Relaxed structures: Mn2Fe2Co3Ni9

The amount of Au in Mn2Fe2Co3Ni9 was varied, by putting it in place of one Ni atom (site 7 of 9) in cells of 32 and 16 atoms. In each cell the atoms and the lattice relaxed.

Mn2Fe2Co3Ni9 (Pmm2), spin-polarized, relaxed in r2SCAN+rVV10:
{"group": "Pmm2", "cell": {"a": 3.508, "b": 3.538, "c": 14.123}, "sites": [["Co", "1b", 0, 0.5, 0.1249], ["Co", "1b", 0, 0.5, 0.381], ["Co", "1c", 0.5, 0, 0.8686], ["Fe", "1a", 0, 0, 0.5005], ["Fe", "1a", 0, 0, 0.7495], ["Mn", "1a", 0, 0, 0.2543], ["Mn", "1a", 0, 0, 0.9959], ["Ni", "1b", 0, 0.5, 0.6255], ["Ni", "1b", 0, 0.5, 0.8698], ["Ni", "1c", 0.5, 0, 0.1256], ["Ni", "1c", 0.5, 0, 0.3804], ["Ni", "1c", 0.5, 0, 0.6244], ["Ni", "1d", 0.5, 0.5, 0.2527], ["Ni", "1d", 0.5, 0.5, 0.5032], ["Ni", "1d", 0.5, 0.5, 0.7466], ["Ni", "1d", 0.5, 0.5, 0.9971]]}

Mn2Fe2Co3Ni9 (Pmm2), spin-polarized, relaxed in HSE06:
{"group": "Pmm2", "cell": {"a": 3.506, "b": 3.619, "c": 14.757}, "sites": [["Co", "1b", 0, 0.5, 0.1232], ["Co", "1b", 0, 0.5, 0.3849], ["Co", "1c", 0.5, 0, 0.8659], ["Fe", "1a", 0, 0, 0.5052], ["Fe", "1a", 0, 0, 0.7465], ["Mn", "1a", 0, 0, 0.2554], ["Mn", "1a", 0, 0, 0.9934], ["Ni", "1b", 0, 0.5, 0.625], ["Ni", "1b", 0, 0.5, 0.8678], ["Ni", "1c", 0.5, 0, 0.1246], ["Ni", "1c", 0.5, 0, 0.383], ["Ni", "1c", 0.5, 0, 0.6255], ["Ni", "1d", 0.5, 0.5, 0.253], ["Ni", "1d", 0.5, 0.5, 0.5068], ["Ni", "1d", 0.5, 0.5, 0.7433], ["Ni", "1d", 0.5, 0.5, 0.9966]]}

Mn2Fe2Co3Ni9 (Pmm2), spin-polarized, relaxed in HSE12:
{"group": "Pmm2", "cell": {"a": 3.476, "b": 3.692, "c": 14.954}, "sites": [["Co", "1b", 0, 0.5, 0.1257], ["Co", "1b", 0, 0.5, 0.386], ["Co", "1c", 0.5, 0, 0.863], ["Fe", "1a", 0, 0, 0.5064], ["Fe", "1a", 0, 0, 0.7433], ["Mn", "1a", 0, 0, 0.2568], ["Mn", "1a", 0, 0, 0.9938], ["Ni", "1b", 0, 0.5, 0.6232], ["Ni", "1b", 0, 0.5, 0.8664], ["Ni", "1c", 0.5, 0, 0.1259], ["Ni", "1c", 0.5, 0, 0.384], ["Ni", "1c", 0.5, 0, 0.625], ["Ni", "1d", 0.5, 0.5, 0.253], ["Ni", "1d", 0.5, 0.5, 0.5071], ["Ni", "1d", 0.5, 0.5, 0.741], ["Ni", "1d", 0.5, 0.5, 0.9994]]}

Au substituting for Ni (site 7 of 9) in Mn2Fe2Co3Ni9 (Pmm2), 5.56% Au, spin-polarized, relaxed in r2SCAN:
32
Lattice="-3.5727 3.572 0 -3.5727 -3.572 0 3.5727 0 14.2342" pbc="T T T"
Ni -1.787 -1.786 0.074
Mn -3.573 0.007 0.091
Mn 0 -0.007 0.091
Ni -1.786 1.786 0.074
Co -3.573 -1.786 1.87
Ni -5.359 0 1.858
Ni -1.786 0 1.858
Co -3.573 1.786 1.88
Fe -3.573 -0.008 3.53
Fe 0 0.008 3.53
Ni -1.79 -1.786 3.577
Ni -1.783 1.786 3.577
Ni -3.573 -1.786 5.306
Ni -5.359 0 5.279
Ni -1.786 0 5.279
Ni -3.573 1.786 5.275
Ni -1.763 -1.786 6.997
Fe 0 -0.066 7.015
Fe -3.573 0.066 7.015
Ni -1.81 1.786 6.997
Ni 0 -1.786 8.811
Co -1.786 0 8.796
Co 1.786 0 8.796
Au 0 1.786 8.838
Ni -1.779 -1.786 10.715
Mn 0 -0.069 10.699
Mn -3.573 0.069 10.699
Ni -1.793 1.786 10.715
Ni 0 -1.786 12.516
Co -1.786 0 12.516
Co 1.786 0 12.516
Ni 0 1.786 12.491

Au substituting for Ni (site 7 of 9) in Mn2Fe2Co3Ni9 (Pmm2), 5.56% Au, spin-polarized, relaxed in PBEsol:
32
Lattice="-3.5125 3.5594 0 -3.5125 -3.5594 0 3.5125 0 13.9152" pbc="T T T"
Ni -1.754 -1.78 0.038
Mn -3.512 0.008 0.011
Ni -1.758 1.78 0.038
Mn -3.512 3.552 0.011
Co -3.512 -1.78 1.762
Ni -5.269 0 1.76
Ni -1.756 0 1.76
Co -3.512 1.78 1.773
Fe -3.512 -0.009 3.429
Fe 0 0.009 3.429
Ni -1.76 -1.78 3.456
Ni -1.752 1.78 3.456
Ni -3.512 -1.78 5.192
Ni -5.269 0 5.161
Ni -1.756 0 5.161
Ni -3.512 1.78 5.156
Ni -1.724 -1.78 6.881
Fe 0 -0.062 6.894
Fe -3.512 0.062 6.894
Ni -1.789 1.78 6.881
Co -1.756 0 8.647
Co 1.756 0 8.647
Ni 0 -1.78 8.679
Au 0 1.78 8.69
Ni -1.728 -1.78 10.499
Mn -3.512 0.049 10.537
Mn 0 -0.049 10.537
Ni -1.785 1.78 10.499
Ni 0 -1.78 12.243
Co -1.756 0 12.239
Co 1.756 0 12.239
Ni 0 1.78 12.212

Au substituting for Ni (site 7 of 9) in Mn2Fe2Co3Ni9 (Pmm2), 11.1% Au, spin-polarized, relaxed in r2SCAN:
16
Lattice="3.5858 0 0 0 3.616 0 0 0 14.3062" pbc="T T T"
Mn 0 0 0.12
Ni 1.793 1.808 0.1
Ni 1.793 0 1.867
Co 0 1.808 1.884
Fe 0 0 3.517
Ni 1.793 1.808 3.567
Ni 1.793 0 5.257
Ni 0 1.808 5.27
Fe 0 0 6.956
Ni 1.793 1.808 6.972
Co 1.793 0 8.819
Au 0 1.808 8.885
Mn 0 0 10.841
Ni 1.793 1.808 10.836
Co 1.793 0 12.636
Ni 0 1.808 12.617

Au substituting for Ni (site 7 of 9) in Mn2Fe2Co3Ni9 (Pmm2), 11.1% Au, spin-polarized, relaxed in PBEsol:
16
Lattice="3.5348 0 0 0 3.5943 0 0 0 13.9894" pbc="T T T"
Mn 0 0 0.041
Ni 1.767 1.797 0.066
Ni 1.767 0 1.773
Co 0 1.797 1.781
Fe 0 0 3.421
Ni 1.767 1.797 3.452
Ni 1.767 0 5.141
Ni 0 1.797 5.156
Fe 0 0 6.847
Ni 1.767 1.797 6.849
Co 1.767 0 8.656
Au 0 1.797 8.744
Ni 1.767 1.797 10.624
Mn 0 0 10.672
Ni 0 1.797 12.343
Co 1.767 0 12.359

Au substituting for Ni (site 7 of 9) in Mn2Fe2Co3Ni9 (Pmm2), 11.1% Au, spin-polarized, relaxed in r2SCAN+rVV10:
16
Lattice="3.5729 0 0 0 3.6032 0 0 0 14.2427" pbc="T T T"
Mn 0 0 0.117
Ni 1.786 1.802 0.098
Ni 1.786 0 1.857
Co 0 1.802 1.874
Fe 0 0 3.502
Ni 1.786 1.802 3.551
Ni 1.786 0 5.234
Ni 0 1.802 5.247
Fe 0 0 6.928
Ni 1.786 1.802 6.944
Co 1.786 0 8.784
Au 0 1.802 8.847
Mn 0 0 10.793
Ni 1.786 1.802 10.786
Co 1.786 0 12.579
Ni 0 1.802 12.56
